Relaxed structures: SrIn2Se4

In SrIn2Se4, a fraction x of the In atoms was replaced by Ga. Every composition used one cell of 7 atoms with 2 of these sites, and the atoms and the lattice relaxed.

SrIn2Se4 (I422), relaxed in r2SCAN+D4 (our DFT code):
{"group": "I422", "cell": {"a": 7.806, "c": 6.69}, "sites": [["In", "4c", 0, 0.5, 0], ["Se", "8j", 0.1809, 0.3191, 0.75], ["Sr", "2a", 0, 0, 0]]}

SrIn2Se4 (I422), relaxed in rMS-RPBEl (VASP):
{"group": "I422", "cell": {"a": 8.046, "c": 6.746}, "sites": [["In", "4c", 0, 0.5, 0], ["Se", "8j", 0.1766, 0.3234, 0.75], ["Sr", "2a", 0, 0, 0]]}

SrInGaSe4 (I222), relaxed in PBEsol (our DFT code):
{"group": "I222", "cell": {"a": 6.432, "b": 7.675, "c": 7.678}, "sites": [["Ga", "2d", 0, 0.5, 0], ["In", "2c", 0, 0, 0.5], ["Se", "8k", 0.2301, 0.3248, 0.1805], ["Sr", "2a", 0, 0, 0]]}

SrInGaSe4 (I222), relaxed in r2SCAN+D4 (our DFT code):
{"group": "I222", "cell": {"a": 6.479, "b": 7.743, "c": 7.763}, "sites": [["Ga", "2d", 0, 0.5, 0], ["In", "2c", 0, 0, 0.5], ["Se", "8k", 0.2299, 0.3276, 0.1771], ["Sr", "2a", 0, 0, 0]]}

SrInGaSe4 (I222), relaxed in rMS-RPBEl (VASP):
{"group": "I222", "cell": {"a": 6.54, "b": 7.915, "c": 8.024}, "sites": [["Ga", "2d", 0, 0.5, 0], ["In", "2c", 0, 0, 0.5], ["Se", "8k", 0.2306, 0.3294, 0.1715], ["Sr", "2a", 0, 0, 0]]}

SrGa2Se4 (I422), relaxed in PBEsol (our DFT code):
{"group": "I422", "cell": {"a": 7.653, "c": 6.189}, "sites": [["Ga", "4c", 0, 0.5, 0], ["Se", "8j", 0.1724, 0.3276, 0.75], ["Sr", "2a", 0, 0, 0]]}

SrGa2Se4 (I422), relaxed in r2SCAN+D4 (our DFT code):
{"group": "I422", "cell": {"a": 7.724, "c": 6.225}, "sites": [["Ga", "4c", 0, 0.5, 0], ["Se", "8j", 0.1693, 0.3307, 0.75], ["Sr", "2a", 0, 0, 0]]}
